Relaxed structures: TiSi2

Films of TiSi2 with (001) faces were cut to different thicknesses. Each has the bulk's composition, and bare surfaces. The in-plane lattice was held at the bulk's, and all atoms relaxed.

The (001) surface of TiSi2 (Fddd), 4.3 Å film, relaxed in PBEsol (GPAW):
6
Lattice="4.7322 0.0006 0 -2.3347 4.1162 0 0 0 15.128" pbc="T T F"
Si 0.011 1.534 6.457
Si 2.386 2.583 6.457
Ti 2.366 0 6.655
Ti 0 0 8.473
Si 2.378 1.534 8.671
Si 0.02 2.582 8.671
